Relaxed structures: FePSe3

Biaxial strain was applied to FePSe3 in the (0001) plane. Positive strain is tensile. Indices refer to the conventional cell of the ordered crystal (R-3). The atoms and the rest of the lattice relaxed, so that the only stress is the imposed one.

FePSe3 (R-3), -0.5% biaxial strain in the (0001) plane, relaxed in PBE+D3(BJ) (VASP) (doubtful):
{"group": "R-3", "cell": {"a": 6.129, "c": 17.22}, "sites": [["Fe", "6c", 0, 0, 0.1643], ["P", "6c", 0, 0, 0.4372], ["Se", "18f", 0.0042, 0.6266, 0.4182]]}

FePSe3 (R-3), -1% biaxial strain in the (0001) plane, relaxed in PBE+D3(BJ) (VASP) (doubtful):
{"group": "R-3", "cell": {"a": 6.098, "c": 17.373}, "sites": [["Fe", "6c", 0, 0, 0.1642], ["P", "6c", 0, 0, 0.4378], ["Se", "18f", 0.0044, 0.3777, 0.4184]]}

FePSe3 (R-3), -1.5% biaxial strain in the (0001) plane, relaxed in PBE+D3(BJ) (VASP) (doubtful):
{"group": "R-3", "cell": {"a": 6.067, "c": 17.522}, "sites": [["Fe", "6c", 0, 0, 0.1642], ["P", "6c", 0, 0, 0.4383], ["Se", "18f", 0.0046, 0.3779, 0.4185]]}

FePSe3 (R-3), -1.5% biaxial strain in the (0001) plane, other dimensions held, relaxed in PBE+D3(BJ) (VASP) (doubtful):
{"group": "R-3", "cell": {"a": 6.067, "c": 17.052}, "sites": [["Fe", "6c", 0, 0, 0.1638], ["P", "6c", 0, 0, 0.4367], ["Se", "18f", 0.005, 0.3786, 0.4169]]}
